Relaxed structures: Sr2GeO4

In Sr2GeO4, one Ge atom in 4 was replaced by Ga or Sn. All runs used one cell of 28 atoms, in which the atoms and the lattice relaxed.

Ga substituting for Ge in Sr2GeO4 (P21/c), 1 in 4, spin-polarized, relaxed in HSE06:
28
Lattice="5.8596 -0.066 -0.0149 -0.0809 7.2597 -0.0607 0.7864 -0.0928 9.9638" pbc="T T T"
O 0.977 3.458 0.481
Sr 1.32 1.035 0.702
O 3.815 1.279 0.712
Ga 1.495 5.262 0.768
O 5.85 6.097 1.267
O 2.88 5.237 1.94
Sr 4.658 3.536 2.048
Sr 4.341 7.139 2.901
O 0.352 1.802 3.067
O 3.154 2.294 3.614
Ge 1.679 1.502 4.179
Sr 1.886 4.697 4.198
O 5.249 4.772 4.196
O 1.909 7.076 4.357
O 4.652 0.027 5.553
Sr 4.71 2.415 5.626
O 1.357 2.324 5.719
Ge 4.902 5.602 5.723
O 3.424 4.788 6.246
O 6.208 5.312 6.858
Sr 2.224 -0.061 6.998
Sr 1.937 3.65 7.842
O 3.742 1.875 7.987
O 6.462 0.95 8.609
Ge 5.068 1.88 9.125
O 2.718 5.908 9.097
Sr 5.189 5.945 9.214
O 5.612 3.545 9.395

Ga substituting for Ge in Sr2GeO4 (P21/c), 1 in 4, spin-polarized, relaxed in PBEsol:
28
Lattice="5.8258 -0.0711 -0.0041 -0.0873 7.2127 -0.0628 0.8002 -0.0962 9.8964" pbc="T T T"
O 0.952 3.423 0.478
Sr 1.32 1.036 0.712
O 3.81 1.242 0.733
Ga 1.478 5.208 0.759
O 5.801 6.059 1.277
O 2.881 5.206 1.926
Sr 4.652 3.514 2.025
Sr 4.305 7.093 2.895
O 0.331 1.799 3.053
O 3.155 2.275 3.577
Ge 1.673 1.478 4.157
Sr 1.88 4.632 4.167
O 5.22 4.726 4.157
O 1.902 6.994 4.324
O 4.632 0.05 5.529
Sr 4.691 2.421 5.586
O 1.366 2.315 5.705
Ge 4.881 5.568 5.693
O 3.391 4.746 6.211
O 6.191 5.263 6.834
Sr 2.237 -0.074 6.949
Sr 1.93 3.616 7.813
O 3.717 1.847 7.927
O 6.47 0.936 8.549
O 2.712 5.879 9.02
Ge 5.054 1.848 9.065
Sr 5.168 5.926 9.168
O 5.565 3.54 9.317

Ga substituting for Ge in Sr2GeO4 (P21/c), 1 in 4, spin-polarized, relaxed in r2SCAN:
28
Lattice="5.848 -0.0696 -0.0134 -0.0853 7.2471 -0.0587 0.7874 -0.0906 9.9518" pbc="T T T"
O 0.979 3.447 0.487
Sr 1.329 1.031 0.71
O 3.839 1.257 0.722
Ga 1.484 5.243 0.763
O 5.829 6.072 1.281
O 2.881 5.238 1.924
Sr 4.663 3.537 2.034
Sr 4.326 7.13 2.91
O 0.345 1.822 3.081
O 3.159 2.286 3.6
Ge 1.683 1.495 4.174
Sr 1.876 4.666 4.187
O 5.213 4.769 4.185
O 1.902 7.048 4.332
O 4.644 0.039 5.57
Sr 4.705 2.43 5.627
O 1.38 2.313 5.723
Ge 4.884 5.595 5.722
O 3.405 4.779 6.25
O 6.198 5.28 6.843
Sr 2.225 -0.065 6.981
Sr 1.923 3.631 7.85
O 3.721 1.85 7.992
O 6.466 0.966 8.584
Ge 5.06 1.871 9.115
O 2.691 5.911 9.081
Sr 5.171 5.953 9.205
O 5.57 3.551 9.368

Sn substituting for Ge in Sr2GeO4 (P21/c), 1 in 4, relaxed in HSE06:
28
Lattice="5.9247 0.0242 0.0074 0.0297 7.2637 0.0138 0.8333 0.0225 10.0035" pbc="T T T"
O 1.044 3.432 0.435
Sr 1.354 1.128 0.642
O 3.899 1.223 0.698
Sn 1.732 5.174 0.825
O 6.033 6.19 1.331
Sr 4.833 3.6 2.074
O 3.084 5.354 2.192
Sr 4.57 7.251 3.022
O 0.458 1.799 3.058
O 3.291 2.364 3.658
Ge 1.794 1.572 4.172
O 5.484 4.868 4.318
Sr 2.056 4.763 4.402
O 2.114 7.153 4.48
O 4.73 0.094 5.609
O 1.452 2.403 5.709
Sr 4.87 2.466 5.722
Ge 5.103 5.674 5.848
O 3.641 4.828 6.373
Sr 2.272 0.081 6.998
O 6.434 5.474 6.991
Sr 2.045 3.643 7.909
O 3.763 1.861 8.025
O 6.537 1.474 8.591
Ge 5.029 2.171 9.215
O 2.91 6.221 9.194
Sr 5.405 6.24 9.258
O 5.016 3.87 9.606

Sn substituting for Ge in Sr2GeO4 (P21/c), 1 in 4, relaxed in PBEsol:
28
Lattice="5.87 0.0617 0.0072 0.0758 7.1959 0.0347 0.8253 0.0563 9.9756" pbc="T T T"
O 0.934 3.378 0.375
Sr 1.344 1.073 0.641
O 3.892 1.192 0.721
Sn 1.831 5.046 0.777
O 0.186 6.052 1.349
Sr 4.872 3.645 2.098
O 3.122 5.355 2.202
O 0.489 1.798 3.021
Sr 4.611 7.219 3.032
O 3.325 2.392 3.647
Ge 1.823 1.58 4.154
O 5.471 4.864 4.322
Sr 2.086 4.733 4.364
O 2.172 7.083 4.491
O 4.696 0.18 5.589
O 1.477 2.413 5.704
Sr 4.854 2.509 5.733
Ge 5.086 5.68 5.861
O 3.608 4.828 6.366
Sr 2.246 0.113 6.969
O 6.395 5.479 7.044
Sr 2.052 3.638 7.872
O 3.717 1.866 8.007
O 6.476 1.593 8.55
Ge 4.953 2.234 9.225
O 2.914 6.246 9.157
Sr 5.418 6.269 9.283
O 4.744 3.934 9.69

Sn substituting for Ge in Sr2GeO4 (P21/c), 1 in 4, relaxed in r2SCAN:
28
Lattice="5.9033 0.0301 -0.0009 0.0369 7.2542 0.0176 0.8161 0.0285 10.0045" pbc="T T T"
O 1.005 3.412 0.43
Sr 1.351 1.107 0.648
O 3.915 1.224 0.707
Sn 1.739 5.147 0.815
O 6.011 6.169 1.333
Sr 4.829 3.613 2.068
O 3.085 5.366 2.189
Sr 4.563 7.253 3.026
O 0.453 1.816 3.065
O 3.292 2.373 3.649
Ge 1.798 1.574 4.169
O 5.442 4.871 4.307
Sr 2.049 4.746 4.393
O 2.118 7.139 4.462
O 4.72 0.116 5.619
O 1.472 2.4 5.717
Sr 4.859 2.485 5.735
Ge 5.081 5.679 5.845
O 3.617 4.839 6.382
Sr 2.248 0.085 6.986
O 6.416 5.456 6.981
Sr 2.045 3.646 7.916
O 3.729 1.833 8.038
O 6.503 1.503 8.567
Ge 4.995 2.185 9.217
O 2.865 6.223 9.182
Sr 5.378 6.259 9.243
O 4.913 3.89 9.603
